Relaxed structures: InSb

In InSb, a fraction x of the In atoms was replaced by Al. Every composition used one cell of 8 atoms with 4 of these sites, and the atoms and the lattice relaxed.

AlIn3Sb4 (Pm-3m), unstable to distortion according to a learned potential, relaxed in PBEsol (VASP):
{"group": "Pm-3m", "cell": {"a": 5.961}, "sites": [["Al", "1b", 0.5, 0.5, 0.5], ["In", "3d", 0, 0, 0.5], ["Sb", "1a", 0, 0, 0], ["Sb", "3c", 0, 0.5, 0.5]]}

AlInSb2 (P4/mmm), relaxed in PBEsol (VASP):
{"group": "P4/mmm", "cell": {"a": 4.165, "c": 5.864}, "sites": [["Al", "1b", 0, 0, 0.5], ["In", "1c", 0.5, 0.5, 0], ["Sb", "1a", 0, 0, 0], ["Sb", "1d", 0.5, 0.5, 0.5]]}

Al3InSb4 (Pm-3m), unstable to distortion according to a learned potential, relaxed in PBEsol (VASP):
{"group": "Pm-3m", "cell": {"a": 5.795}, "sites": [["Al", "3c", 0, 0.5, 0.5], ["In", "1a", 0, 0, 0], ["Sb", "1b", 0.5, 0.5, 0.5], ["Sb", "3d", 0, 0, 0.5]]}
